Magnetic moments of Ba2GdMoO6 (P-1)

The starting structure is Materials Project mp-1079839.

Method
VASP relaxed the atoms and the lattice in PBE+U, with PBE PAW potentials (O, Mo_pv, Ba_sv_GW, Gd), a 520 eV cutoff, Gaussian smearing of 0.05 eV, U = 4.38 eV on Mo d, U = 6 eV on Gd f and 4×4×3 k-points along the computed cell's own vectors. The spins are collinear and spin–orbit coupling is left out, so no moment has an orbital part. An atom's moment is the part within a sphere round it, so the atoms' moments needn't add up to the cell's. In a test, a search of spin orders like the one below ended with antiparallel spins for three in four known antiferromagnets, and with parallel ones for seven in eight ferromagnets.

Computing times, on virtual CPUs of a shared Intel Xeon server
Method | k-points | Work | Runs | Total CPU time
PBE+U (VASP) | 4×4×3 | 1 cell of 20 atoms, relaxed | 19 | 17 h
A total includes any relaxation, mostly from another method's geometry, and further runs for band edges, spin states, other properties or references, whose cells and meshes can differ.

The relaxed crystal lies within 0.1 Å of the higher symmetry C2/m. In a test of crystals so near a higher symmetry, about one in twenty had stopped over 1 meV per atom short of its minimum. The PBE+U formation energy is against the pure elements, each relaxed by the same method but with no U on Mo. It includes the fitted corrections of Wang et al. (2021) that the Materials Project uses: −0.687 eV for each O and −3.202 eV for each Mo. In a test on known compounds, such values lay typically 0.05 eV per atom from measured enthalpies, and over 0.18 in one case of ten. It doesn't show whether the crystal is stable against other compounds.

Results
Net spin moment of the 20-atom cell: PBE+U gives 0.00 μB
Formation energy: PBE+U gives −3.075 eV/atom
Volume: PBE+U gives 15.52 Å³ per atom

In PBE+U the state given has antiparallel spins that cancel, and a gap at the computed k-points. Its spins started with sizes of 1 μB on Mo and 7 μB on Gd. The cell was doubled to hold this order. The crystal was first relaxed from a start with parallel spins, and two other patterns of signs were then tried at that geometry. The lower lay 6 meV per atom of Gd or Mo below the first state, so it was relaxed in its turn and is the one given. The first had parallel spins, with a net moment of 16.00 μB for this cell. So small a difference leaves the true order open. The relaxation kept the symmetry of the atoms and their starting spins. Any distortions of under 0.02 Å were then averaged out.

Structure
The crystal is triclinic (P-1). Its 20-atom cell in extended XYZ format, in Å:
20
Lattice="6.0014 -0.031 -0.0058 -0.1011 6.0143 0.0129 0.0005 0.0211 8.6017" pbc="T T T"
O 2.802 2.836 2.032
O 0.148 0.166 2.273
O 4.559 1.738 0.009
O 4.393 1.233 4.29
O 4.129 4.511 0.207
O 4.721 4.474 4.105
O 5.753 5.838 6.336
O 3.099 3.168 6.577
O 1.508 4.772 4.319
O 1.342 4.266 8.6
O 1.18 1.53 4.504
O 1.771 1.493 8.402
Mo 2.95 2.992 0.004
Mo 0 0.011 4.301
Ba -0.039 2.989 2.133
Ba 2.99 0.013 2.171
Ba 2.911 5.992 6.438
Ba 5.94 3.015 6.476
Gd 0 0 0
Gd 2.95 3.002 4.304

Spin moments in μB, in the same order of atoms:
PBE+U: 0.02 −0.02 0.00 0.00 −0.03 0.03 −0.02 0.02 0.00 0.00 0.03 −0.03 0.92 −0.92 0.00 0.00 0.00 0.00 6.83 −6.83